Relaxed structures: WMoS2Te2

In WMoS2Te2, every W atom was replaced by Ta, Re or Pt. Each began in the structure of WMoS2Te2, and the atoms and the lattice relaxed within its symmetry.

TaMoS2Te2 (P3m1), relaxed in rVV10 (VASP):
{"group": "P3m1", "cell": {"a": 3.484, "c": 13.195}, "sites": [["Mo", "1b", "1/3", "2/3", 0.2393], ["S", "1b", "1/3", "2/3", 0.6243], ["S", "1c", "2/3", "1/3", 0.1296], ["Ta", "1c", "2/3", "1/3", 0.736], ["Te", "1b", "1/3", "2/3", 0.8868], ["Te", "1c", "2/3", "1/3", 0.3839]]}

ReMoS2Te2 (P3m1), unstable to distortion according to a learned potential, relaxed in rVV10 (VASP):
{"group": "P3m1", "cell": {"a": 3.385, "c": 13.263}, "sites": [["Mo", "1b", "1/3", "2/3", 0.238], ["Re", "1c", "2/3", "1/3", 0.7349], ["S", "1b", "1/3", "2/3", 0.6292], ["S", "1c", "2/3", "1/3", 0.1257], ["Te", "1b", "1/3", "2/3", 0.8877], ["Te", "1c", "2/3", "1/3", 0.3846]]}

PtMoS2Te2 (P3m1), relaxed in rVV10 (VASP):
{"group": "P3m1", "cell": {"a": 3.494, "c": 12.815}, "sites": [["Mo", "1b", "1/3", "2/3", 0.2428], ["Pt", "1c", "2/3", "1/3", 0.7283], ["S", "1b", "1/3", "2/3", 0.623], ["S", "1c", "2/3", "1/3", 0.1297], ["Te", "1b", "1/3", "2/3", 0.8848], ["Te", "1c", "2/3", "1/3", 0.3914]]}
